Cubic FeNiO2 from first principles

This crystal was modelled from FeNiO2 (R-3m; itself made from NiO by substitution) by rearranging the Fe and Ni atoms into a pattern of space group Fd-3m.

Structure relaxed by PBE in the program VASP. Also run on that structure: r2SCAN (VASP). Relaxed separately: the machine-learned potential PET-OMat-S.

Computing times, on virtual CPUs of a shared server
Method | k-points | One run
PBE (VASP) | 7×7×7 | 3.9 min on 6 CPUs
r2SCAN (VASP) | 7×7×7 | 6.7 min on 16 CPUs
PET-OMat-S | n/a | under 1 s on 1 CPU
One run is the wall time to compute the 16-atom cell from scratch, at fixed geometry with those k-points, plus any analysis of its bands, orbitals and charges, which differs between methods.

PBE often misses the gap of magnetic compounds like this one. Bulk FeNiO2 (Fd-3m order) was computed with parallel spins. At its relaxed geometry under PBE, the lower of two antiparallel starts ends about 125 meV per magnetic atom lower, so the moment, gap and stability given are not the ground state's.

Property | Method and value
Formation energy (eV/atom) | PBE gives −0.684
Spin moment per atom (μB) | PBE gives 1.50, r2SCAN gives 1.50
Volume per atom (Å³) | PBE gives 9.78, PET-OMat-S gives 10.00
Bulk modulus (GPa) | PET-OMat-S gives 163

It has no band gap in PBE, and the states at the Fermi level are mainly Fe d and Ni d.

At 0 K, PET-OMat-S finds no imaginary vibration at the zone centre. In PBE another ordering, of space group P4/mmm, lies 15 meV/atom lower.

The crystal is cubic (Fd-3m). Its primitive cell in extended XYZ format, in Å:
16
Lattice="-0.0162 3.4921 4.9386 -2.9999 1.7508 -4.9517 -3.0485 -1.7414 4.9253" pbc="T T T"
O -3.062 1.758 6.168
O -3.011 3.504 1.229
O -1.516 0.875 1.225
O -4.54 0.865 1.223
O -3.003 1.743 -1.229
O -3.054 -0.003 3.709
O -4.549 2.626 3.713
O -1.524 2.637 3.716
Fe -3.008 3.497 -2.469
Fe -3.032 1.751 2.469
Fe -4.524 0.88 -2.476
Fe -4.532 2.626 -0.007
Ni -1.5 0.875 -2.463
Ni -3 1.751 -4.939
Ni -3.024 0.005 0
Ni -1.508 2.621 0.007